Crystal record: MgZn3Se4 (R-3m)

This crystal was modelled from MgZn3O4 (R-3m; itself made from ZnO by substitution) by replacing O by Se.

Structure relaxed by PBE in a DFT program. Relaxed separately: the machine-learned potential SevenNet-l3i5 and r2SCAN.

Computing times, on virtual CPUs of a shared Intel Xeon (Granite Rapids) server
Method | k-points | One run
PBE | 11×11×11 | 2.4 min on 2 CPUs
r2SCAN | 11×11×11 | 93 s on 2 CPUs
SevenNet-l3i5 | n/a | under 1 s on 1 CPU
One run is the wall time to compute the 8-atom cell from scratch, at fixed geometry with those k-points, plus any analysis of its bands, orbitals and charges, which differs between methods.

A machine-learned potential finds that this structure, once disturbed, distorts and gains at least 95 meV per atom. The density of states is a broadened average over interpolated bands, and can be 20% or more from the value at the Fermi level itself. The orbitals' densities at the program's own Fermi level add up to more than the PBE density of states. Two such values in three are over 10% too low, and some by half.

data_MgZn3Se4
_symmetry_space_group_name_H-M 'R-3m'
_symmetry_Int_Tables_number 166
_cell_length_a 3.821
_cell_length_b 3.821
_cell_length_c 37.493
_cell_angle_alpha 90
_cell_angle_beta 90
_cell_angle_gamma 120
loop_
_atom_site_label
_atom_site_fract_x
_atom_site_fract_y
_atom_site_fract_z
Se1 0 0 0.3768
Se2 0 0 0.1254
Mg1 0 0 0
Zn1 0 0 0.2492
Zn2 0 0 0.5

At 0 K, PBE finds it unstable, with imaginary vibration at the zone centre (down to 82i cm⁻¹).

Formation energy (eV/atom): PBE gives −0.597, SevenNet-l3i5 gives −0.603, r2SCAN gives −0.750
Volume per atom (Å³): PBE gives 19.75, SevenNet-l3i5 gives 19.80, r2SCAN gives 19.22
Density of states at E_F (states/eV per atom): PBE gives 0.16, r2SCAN gives 0.05
Highest phonon at Γ (cm⁻¹): PBE gives 269, SevenNet-l3i5 gives 241

It has no band gap in PBE, and the states at the Fermi level are mainly Se p.